Trigonal Hf3TeSe5 from first principles

Hf3TeSe5 was built from TiTe2 (P-3m1) by replacing 83.3% of the Te by Se in an ordered pattern, then replacing Ti by Hf.

How was it computed?
The geometry is from r2SCAN+D3(BJ) (our DFT code, 500 eV cutoff) under symmetry constraints. Single-point runs followed with the hybrid HSE12s (our DFT code). Values from the hybrid HSE06+D3(BJ) (our DFT code) and rVV10 (our DFT code) follow a separate relaxation.

Computing times, on virtual CPUs of a shared AMD EPYC server
Method | k-points | One run
r2SCAN+D3(BJ) (our DFT code) | 5×6×6 | 2.5 min on 1 CPU
r2SCAN+D3(BJ) (VASP) | 5×6×6 | not given
rVV10 (our DFT code) | 5×6×6 | 75 s on 1 CPU
r2SCAN (GPAW) | 5×6×6 | not given
HSE12s (our DFT code) | 3×3×3 | 89 s on 2 CPUs
HSE06+D3(BJ) (our DFT code) | 5×6×6 | 2.5 min on 8 CPUs
One run is the wall time to compute the 9-atom cell from scratch, at fixed geometry with those k-points, plus any analysis of its bands, orbitals and charges, which differs between methods.

Spin-orbit coupling is left out of the properties listed below, though the crystal holds Te. HSE06+D3(BJ) (our DFT code): In tests on layered crystals, this functional made a layer's own lattice about 1% too small, and put the layers about 3% too close. HSE12s is a refit of the screened hybrid HSE06, with more exact exchange of half the range.

What does the calculation predict?
Property | r2SCAN+D3(BJ) | HSE06+D3(BJ) | rVV10 | HSE12s
Band gap (eV) | 0.61 | 0.62 | 0.30 | 0.93
Formation energy (eV/atom) | −1.452 | −1.432 | −1.185 | n/a
Volume per atom (Å³) | 26.42 | 24.67 | 26.95 | n/a
Bulk modulus (GPa) | n/a | n/a | 33 | n/a
Harmonic-mean electron mass (m_e) | 0.468 | 0.401 | 0.442 | n/a
Harmonic-mean hole mass (m_e) | 0.26 | 0.35 | 0.24 | n/a
Shear modulus (GPa) | n/a | n/a | 22 | n/a

In r2SCAN+D3(BJ) the gap is indirect; the valence edge is mainly Se p and Te p; the conduction edge is mainly Hf d.

What is known of its stability?
At 0 K, r2SCAN+D3(BJ) finds no imaginary vibration at the zone centre.

Where are the atoms?
Trigonal, P31m (No. 157), with a = 6.561 Å, c = 6.378 Å
Hf 3c (0, 0.6617, 0.006)
Se 3c (0, 0.3304, 0.246), 2b (1/3, 2/3, 0.762)
Te 1a (0, 0, 0.720)

Hf has 5 Se at 2.66 to 2.67 and 1 Te at 2.87 Å.